CdHg3S2Se2 (Amm2)

This crystal was modelled from CdHg3S2Te2 (Amm2; itself made from HgTe by substitution) by replacing Te by Se.

r2SCAN: meta-GGA DFT (VASP), gave the structure
HSE06: hybrid DFT (VASP), relaxed for itself
PBEsol: plane-wave DFT (GPAW), relaxed for itself
PET-MAD-S 1.6: machine-learned potential, relaxed for itself

Computing times, on virtual CPUs of a shared AMD EPYC server
Method | k-points | One run
r2SCAN (VASP) | 6×4×4 | not given
PBEsol (GPAW) | 6×4×4 | 2.9 min on 2 CPUs
r2SCAN+D3(BJ) (VASP) | 6×4×4 | not given
HSE06 (VASP) | 4×2×2 | not given
PET-MAD-S 1.6 | n/a | 1.2 s on 1 CPU
One run is the wall time to compute the 8-atom cell from scratch, at fixed geometry with those k-points, plus any analysis of its bands, orbitals and charges, which differs between methods. Semilocal runs correct the energies, forces and stresses of HSE06 (VASP) for a coarse k-mesh, and a single run's time leaves them out.

Spin-orbit coupling is left out of the properties listed below, though the crystal holds Hg. The formation energy's elemental references include the S8 molecule. The HSE06 k-mesh is coarse, which can put its gap about 0.1 eV off.

data_CdHg3S2Se2
_symmetry_space_group_name_H-M 'Amm2'
_symmetry_Int_Tables_number 38
_cell_length_a 4.283
_cell_length_b 8.552
_cell_length_c 12.105
_cell_angle_alpha 90
_cell_angle_beta 90
_cell_angle_gamma 90
loop_
_atom_site_label
_atom_site_fract_x
_atom_site_fract_y
_atom_site_fract_z
S1 0 0.2515 0.3757
Cd1 0 0 0.9943
Se1 0.5 0 0.6249
Se2 0.5 0 0.1235
Hg1 0 0 0.4937
Hg2 0.5 0.2493 0.2561

Cd has 2 S at 2.56 and 2 Se at 2.65 Å; Hg has 2 S at 2.58 to 2.59 and 2 Se at 2.67 Å.

Property | r2SCAN | HSE06 | PBEsol | PET-MAD-S 1.6
Band gap (eV) | 0.00 | 0.44 | 0.00 | n/a
Formation energy (eV/atom) | −0.348 | −0.376 | −0.314 | −0.374
Volume per atom (Å³) | 27.71 | 27.59 | 27.04 | 27.72
Bulk modulus (GPa) | 54 | n/a | 56 | 50
Harmonic-mean electron mass (m_e) | n/a | 0.042 | n/a | n/a
Harmonic-mean hole mass (m_e) | n/a | 0.12 | n/a | n/a
Shear modulus (GPa) | 14 | n/a | 15 | 13

It has no band gap in r2SCAN.

At 0 K, PBEsol finds no imaginary vibration at the zone centre.